Relaxed structures: Nb2CSTe

In Nb2CSTe, one Te atom in 7 was replaced by As, Sb or Bi. All runs used one cell of 35 atoms, in which the atoms and the lattice relaxed.

Nb2CSTe (P3m1), relaxed in r2SCAN+D3(BJ) (our DFT code):
{"group": "P3m1", "cell": {"a": 3.333, "c": 9.09}, "sites": [["C", "1c", "2/3", "1/3", 0.1207], ["Nb", "1a", 0, 0, 0.2418], ["Nb", "1b", "1/3", "2/3", 0.9892], ["S", "1a", 0, 0, 0.8145], ["Te", "1b", "1/3", "2/3", 0.4718]]}

Nb2CSTe (P3m1), relaxed in rVV10 (our DFT code):
{"group": "P3m1", "cell": {"a": 3.376, "c": 9.199}, "sites": [["C", "1b", "1/3", "2/3", 0.1205], ["Nb", "1a", 0, 0, 0.9894], ["Nb", "1c", "2/3", "1/3", 0.2409], ["S", "1c", "2/3", "1/3", 0.8142], ["Te", "1a", 0, 0, 0.473]]}

Nb2CSTe (P3m1), relaxed in BEEF-vdW (VASP):
{"group": "P3m1", "cell": {"a": 3.35, "c": 9.341}, "sites": [["C", "1a", 0, 0, 0.8795], ["Nb", "1b", "1/3", "2/3", 0.7614], ["Nb", "1c", "2/3", "1/3", 0.0077], ["S", "1b", "1/3", "2/3", 0.1792], ["Te", "1c", "2/3", "1/3", 0.5344]]}

Nb2CSTe (P3m1), relaxed in HSE06+D3(BJ) (our DFT code):
{"group": "P3m1", "cell": {"a": 3.269, "c": 8.829}, "sites": [["C", "1c", "2/3", "1/3", 0.1203], ["Nb", "1a", 0, 0, 0.986], ["Nb", "1b", "1/3", "2/3", 0.2448], ["S", "1b", "1/3", "2/3", 0.8059], ["Te", "1a", 0, 0, 0.4809]]}

As substituting for Te in Nb2CSTe (P3m1), 1 in 7, relaxed in r2SCAN+D3(BJ) (our DFT code):
{"group": "P3", "cell": {"a": 8.795, "c": 9.102}, "sites": [["As", "1a", 0, 0, 0.4514], ["C", "1c", "2/3", "1/3", 0.1223], ["C", "3d", 0.0954, 0.4765, 0.1225], ["C", "3d", 0.2384, 0.1909, 0.1204], ["Nb", "1a", 0, 0, 0.9878], ["Nb", "1b", "1/3", "2/3", 0.2435], ["Nb", "3d", 0.0464, 0.2335, 0.2422], ["Nb", "3d", 0.1432, 0.715, 0.9896], ["Nb", "3d", 0.4281, 0.1424, 0.9899], ["Nb", "3d", 0.476, 0.3814, 0.243], ["S", "1b", "1/3", "2/3", 0.8151], ["S", "3d", 0.0474, 0.2381, 0.8144], ["S", "3d", 0.4762, 0.381, 0.8154], ["Te", "3d", 0.1424, 0.7187, 0.4722], ["Te", "3d", 0.4238, 0.1415, 0.4721]]}

As substituting for Te in Nb2CSTe (P3m1), 1 in 7, relaxed in rVV10 (our DFT code):
{"group": "P3", "cell": {"a": 8.9, "c": 9.211}, "sites": [["As", "1a", 0, 0, 0.455], ["C", "1c", "2/3", "1/3", 0.122], ["C", "3d", 0.0955, 0.4765, 0.1221], ["C", "3d", 0.2383, 0.1908, 0.12], ["Nb", "1a", 0, 0, 0.9879], ["Nb", "1b", "1/3", "2/3", 0.2424], ["Nb", "3d", 0.0465, 0.2338, 0.241], ["Nb", "3d", 0.1432, 0.7148, 0.9897], ["Nb", "3d", 0.4282, 0.1425, 0.9899], ["Nb", "3d", 0.476, 0.3815, 0.2417], ["S", "1b", "1/3", "2/3", 0.8144], ["S", "3d", 0.0475, 0.2381, 0.8139], ["S", "3d", 0.4762, 0.381, 0.8148], ["Te", "3d", 0.1423, 0.7191, 0.4742], ["Te", "3d", 0.4237, 0.1418, 0.4739]]}

As substituting for Te in Nb2CSTe (P3m1), 1 in 7, relaxed in BEEF-vdW (VASP):
{"group": "P3", "cell": {"a": 8.834, "c": 9.383}, "sites": [["As", "1a", 0, 0, 0.446], ["C", "1c", "2/3", "1/3", 0.1221], ["C", "3d", 0.0954, 0.4766, 0.1222], ["C", "3d", 0.2383, 0.1908, 0.1201], ["Nb", "1a", 0, 0, 0.9913], ["Nb", "1b", "1/3", "2/3", 0.24], ["Nb", "3d", 0.0466, 0.2339, 0.2383], ["Nb", "3d", 0.1431, 0.7147, 0.9931], ["Nb", "3d", 0.4283, 0.1425, 0.9933], ["Nb", "3d", 0.476, 0.3813, 0.2393], ["S", "1b", "1/3", "2/3", 0.8221], ["S", "3d", 0.0476, 0.2384, 0.8217], ["S", "3d", 0.4761, 0.3809, 0.8224], ["Te", "3d", 0.1423, 0.719, 0.4656], ["Te", "3d", 0.4237, 0.1414, 0.4653]]}

Sb substituting for Te in Nb2CSTe (P3m1), 1 in 7, relaxed in r2SCAN+D3(BJ) (our DFT code):
{"group": "P3", "cell": {"a": 8.806, "c": 9.138}, "sites": [["C", "1c", "2/3", "1/3", 0.121], ["C", "3d", 0.0961, 0.4761, 0.1206], ["C", "3d", 0.238, 0.1908, 0.1206], ["Nb", "1a", 0, 0, 0.9891], ["Nb", "1b", "1/3", "2/3", 0.2416], ["Nb", "3d", 0.0471, 0.2378, 0.2391], ["Nb", "3d", 0.142, 0.7124, 0.989], ["Nb", "3d", 0.4285, 0.1431, 0.9896], ["Nb", "3d", 0.4769, 0.3827, 0.2408], ["S", "1b", "1/3", "2/3", 0.815], ["S", "3d", 0.0479, 0.2382, 0.8159], ["S", "3d", 0.4766, 0.3811, 0.8156], ["Sb", "1a", 0, 0, 0.4829], ["Te", "3d", 0.1421, 0.7173, 0.4705], ["Te", "3d", 0.4242, 0.1435, 0.4701]]}

Sb substituting for Te in Nb2CSTe (P3m1), 1 in 7, relaxed in rVV10 (our DFT code):
{"group": "P3", "cell": {"a": 8.918, "c": 9.246}, "sites": [["C", "1c", "2/3", "1/3", 0.1209], ["C", "3d", 0.096, 0.476, 0.1203], ["C", "3d", 0.238, 0.1908, 0.1204], ["Nb", "1a", 0, 0, 0.9894], ["Nb", "1b", "1/3", "2/3", 0.2406], ["Nb", "3d", 0.0472, 0.2379, 0.2384], ["Nb", "3d", 0.142, 0.7123, 0.9891], ["Nb", "3d", 0.4285, 0.1431, 0.9897], ["Nb", "3d", 0.4767, 0.3826, 0.2399], ["S", "1b", "1/3", "2/3", 0.8145], ["S", "3d", 0.0478, 0.2382, 0.8155], ["S", "3d", 0.4766, 0.3811, 0.8152], ["Sb", "1a", 0, 0, 0.4849], ["Te", "3d", 0.1422, 0.717, 0.4718], ["Te", "3d", 0.4245, 0.1436, 0.4713]]}

Sb substituting for Te in Nb2CSTe (P3m1), 1 in 7, relaxed in BEEF-vdW (VASP):
{"group": "P3", "cell": {"a": 8.849, "c": 9.399}, "sites": [["C", "1c", "2/3", "1/3", 0.1209], ["C", "3d", 0.0961, 0.4761, 0.1203], ["C", "3d", 0.238, 0.1908, 0.1204], ["Nb", "1a", 0, 0, 0.9924], ["Nb", "1b", "1/3", "2/3", 0.2382], ["Nb", "3d", 0.0472, 0.238, 0.236], ["Nb", "3d", 0.1421, 0.7123, 0.9922], ["Nb", "3d", 0.4285, 0.143, 0.9927], ["Nb", "3d", 0.4767, 0.3827, 0.2375], ["S", "1b", "1/3", "2/3", 0.8215], ["S", "3d", 0.0479, 0.2382, 0.8224], ["S", "3d", 0.4765, 0.381, 0.8222], ["Sb", "1a", 0, 0, 0.4774], ["Te", "3d", 0.142, 0.717, 0.4642], ["Te", "3d", 0.4244, 0.1435, 0.4638]]}

Bi substituting for Te in Nb2CSTe (P3m1), 1 in 7, relaxed in r2SCAN+D3(BJ) (our DFT code):
{"group": "P3", "cell": {"a": 8.816, "c": 9.149}, "sites": [["Bi", "1a", 0, 0, 0.4979], ["C", "1c", "2/3", "1/3", 0.1205], ["C", "3d", 0.0962, 0.4756, 0.1199], ["C", "3d", 0.2378, 0.1907, 0.1206], ["Nb", "1a", 0, 0, 0.99], ["Nb", "1b", "1/3", "2/3", 0.241], ["Nb", "3d", 0.0472, 0.2394, 0.238], ["Nb", "3d", 0.1415, 0.7109, 0.9888], ["Nb", "3d", 0.4288, 0.1434, 0.9894], ["Nb", "3d", 0.4768, 0.3829, 0.2399], ["S", "1b", "1/3", "2/3", 0.815], ["S", "3d", 0.0481, 0.2383, 0.8165], ["S", "3d", 0.4768, 0.3811, 0.8156], ["Te", "3d", 0.142, 0.7162, 0.4694], ["Te", "3d", 0.4248, 0.1442, 0.4688]]}

Bi substituting for Te in Nb2CSTe (P3m1), 1 in 7, relaxed in rVV10 (our DFT code):
{"group": "P3", "cell": {"a": 8.92, "c": 9.261}, "sites": [["Bi", "1a", 0, 0, 0.5021], ["C", "1c", "2/3", "1/3", 0.1204], ["C", "3d", 0.096, 0.4756, 0.1193], ["C", "3d", 0.2378, 0.1905, 0.1202], ["Nb", "1a", 0, 0, 0.9905], ["Nb", "1b", "1/3", "2/3", 0.2395], ["Nb", "3d", 0.0475, 0.2399, 0.2371], ["Nb", "3d", 0.1417, 0.7111, 0.9888], ["Nb", "3d", 0.429, 0.1435, 0.9894], ["Nb", "3d", 0.4764, 0.3826, 0.2387], ["S", "1b", "1/3", "2/3", 0.8142], ["S", "3d", 0.048, 0.2382, 0.816], ["S", "3d", 0.4767, 0.3811, 0.8149], ["Te", "3d", 0.1422, 0.7161, 0.4714], ["Te", "3d", 0.4251, 0.1443, 0.4706]]}

Bi substituting for Te in Nb2CSTe (P3m1), 1 in 7, relaxed in BEEF-vdW (VASP):
{"group": "P3", "cell": {"a": 8.86, "c": 9.411}, "sites": [["Bi", "1a", 0, 0, 0.493], ["C", "1c", "2/3", "1/3", 0.1204], ["C", "3d", 0.0962, 0.4757, 0.1196], ["C", "3d", 0.2379, 0.1906, 0.1204], ["Nb", "1a", 0, 0, 0.9933], ["Nb", "1b", "1/3", "2/3", 0.2374], ["Nb", "3d", 0.0475, 0.2398, 0.2349], ["Nb", "3d", 0.1416, 0.711, 0.9919], ["Nb", "3d", 0.4287, 0.1432, 0.9925], ["Nb", "3d", 0.4767, 0.3828, 0.2365], ["S", "1b", "1/3", "2/3", 0.8213], ["S", "3d", 0.0481, 0.2383, 0.823], ["S", "3d", 0.4766, 0.381, 0.8222], ["Te", "3d", 0.1419, 0.7155, 0.4632], ["Te", "3d", 0.4252, 0.1442, 0.4625]]}
